Relaxed structures: CdZn2O3

One point defect at a time was put into CdZn2O3: O vacancy (site 2 of 3); Cd vacancy; Cd interstitial. The perfect cell has 24 atoms. Its lattice was held, and the atoms relaxed.

A neutral O vacancy (site 2 of 3) in CdZn2O3 (Cmc21), 24-atom cell, relaxed in r2SCAN:
23
Lattice="3.3258 0 5.341 3.3258 0 -5.341 1.6629 8.8704 0" pbc="T T T"
O 4.993 3.989 -3.365
O 3.323 1.183 -3.266
Cd 4.987 7.926 -2.766
Zn 4.992 2.104 -2.7
Zn 3.322 4.866 -2.706
O 1.626 2.18 -0.718
O 5.012 2.178 -0.726
O 3.323 4.931 -0.693
O 6.657 4.963 -0.691
O 4.99 7.754 -0.567
Cd 6.644 0.787 -0.144
Cd 3.319 1.018 0.022
Zn 1.649 4.004 -0.027
Zn 5.007 3.992 -0.03
Zn 3.437 6.745 0.028
Zn 6.585 6.791 0.02
O 4.983 3.977 1.971
O 3.382 6.732 1.959
O 6.591 6.729 1.96
O 3.322 1.079 2.212
Zn 4.978 2.101 2.649
Zn 3.327 4.873 2.639
Cd 4.986 7.812 3.087

A neutral O vacancy (site 2 of 3) in CdZn2O3 (Cmc21), 24-atom cell, relaxed in PBEsol:
23
Lattice="3.3167 0 5.3442 3.3167 0 -5.3442 1.6584 8.8401 0" pbc="T T T"
O 4.979 3.974 -3.366
O 3.314 1.176 -3.278
Cd 4.974 7.899 -2.768
Zn 4.979 2.092 -2.699
Zn 3.313 4.852 -2.704
O 1.622 2.165 -0.719
O 5.001 2.164 -0.727
O 3.312 4.917 -0.693
O 6.641 4.947 -0.693
O 4.975 7.734 -0.577
Cd 6.627 0.774 -0.139
Cd 3.312 1.013 0.03
Zn 1.645 3.988 -0.023
Zn 4.993 3.978 -0.027
Zn 3.415 6.736 0.023
Zn 6.57 6.775 0.019
O 4.97 3.961 1.972
O 3.376 6.715 1.958
O 6.571 6.712 1.96
O 3.314 1.068 2.213
Zn 3.319 4.859 2.642
Zn 4.966 2.088 2.653
Cd 4.973 7.788 3.09

A neutral Cd vacancy in CdZn2O3 (Cmc21), 24-atom cell, spin-polarized, relaxed in r2SCAN:
23
Lattice="3.3258 0 5.341 3.3258 0 -5.341 1.6629 8.8704 0" pbc="T T T"
O 3.327 1.217 -3.342
O 4.973 4.007 -3.343
Cd 4.987 7.95 -2.897
Zn 4.919 2.127 -2.679
Zn 3.309 4.886 -2.666
O 1.765 2.177 -0.691
O 4.887 2.163 -0.7
O 3.333 4.909 -0.676
O 6.644 4.877 -0.679
O 4.997 7.729 -0.646
O 1.668 7.674 -0.061
Zn 1.672 4.001 -0.007
Zn 4.979 3.976 -0.004
Zn 3.401 6.77 -0.014
Zn 6.59 6.753 -0.021
Cd 3.326 0.89 0.222
O 3.37 6.638 1.948
O 6.6 6.657 1.941
O 4.995 3.98 1.996
O 3.324 1.288 2.357
Zn 5.059 2.115 2.669
Zn 3.332 4.848 2.667
Cd 3.327 0.947 4.983

A neutral Cd vacancy in CdZn2O3 (Cmc21), 24-atom cell, spin-polarized, relaxed in PBEsol:
23
Lattice="3.3167 0 5.3442 3.3167 0 -5.3442 1.6584 8.8401 0" pbc="T T T"
O 3.317 1.192 -3.301
O 4.96 3.988 -3.343
Cd 4.98 7.873 -2.894
Zn 4.915 2.113 -2.682
Zn 3.298 4.889 -2.67
O 1.743 2.17 -0.696
O 4.886 2.158 -0.705
O 3.322 4.889 -0.679
O 6.628 4.858 -0.682
O 4.98 7.691 -0.638
O 1.662 7.667 -0.115
Zn 1.667 3.992 0
Zn 4.967 3.971 -0.003
Zn 6.582 6.738 -0.002
Zn 3.38 6.752 0.018
Cd 3.315 0.878 0.182
O 6.58 6.636 1.937
O 4.987 3.961 1.996
O 3.369 6.616 1.953
O 3.311 1.306 2.294
Zn 5.03 2.098 2.669
Zn 3.331 4.854 2.666
Cd 3.315 0.952 5.053

A neutral Cd interstitial in CdZn2O3 (Cmc21), 24-atom cell, relaxed in r2SCAN:
25
Lattice="3.3258 0 5.341 3.3258 0 -5.341 1.6629 8.8704 0" pbc="T T T"
O 3.33 1.284 -3.42
O 4.954 4.055 -3.387
O 3.377 6.66 -3.416
Zn 4.965 2.076 -2.678
Cd 4.945 8.078 -2.726
Zn 3.245 4.844 -2.53
O 6.446 8.624 -1.26
O 1.64 1.965 -0.854
O 4.988 2.458 -0.774
O 3.168 4.84 -0.56
O 6.708 4.946 -0.521
O 1.836 7.459 -0.259
Cd 6.5 0.897 -0.241
Zn 6.493 6.985 -0.168
Cd 3.422 1.022 -0.073
Zn 1.565 3.656 -0.086
Cd 3.95 7.07 -0.139
Zn 4.943 4.149 0.095
Zn 1.806 5.843 0.918
O 3.311 1.134 2.111
O 4.967 3.981 2.07
O 3.268 6.532 2.061
Zn 4.986 2.067 2.52
Cd 4.929 7.831 2.773
Zn 3.358 4.745 2.873

A neutral Cd interstitial in CdZn2O3 (Cmc21), 24-atom cell, relaxed in PBEsol:
25
Lattice="3.3167 0 5.3442 3.3167 0 -5.3442 1.6584 8.8401 0" pbc="T T T"
O 3.318 1.271 -3.416
O 4.941 4.047 -3.387
Zn 4.944 2.077 -2.677
Cd 4.927 8.044 -2.717
Zn 3.236 4.839 -2.535
O 6.402 8.569 -1.226
O 1.617 1.953 -0.853
O 4.961 2.437 -0.773
O 3.156 4.824 -0.566
O 6.673 4.919 -0.534
O 1.855 7.445 -0.286
Cd 6.468 0.889 -0.225
Zn 6.501 6.935 -0.162
Cd 3.395 1.02 -0.067
Zn 1.547 3.642 -0.083
Cd 3.963 7.056 -0.14
Zn 4.919 4.13 0.092
Zn 1.839 5.829 0.909
O 6.687 6.642 1.91
O 3.289 1.133 2.108
O 4.958 3.965 2.064
O 3.284 6.531 2.059
Zn 4.967 2.054 2.526
Cd 4.93 7.825 2.777
Zn 3.357 4.736 2.869
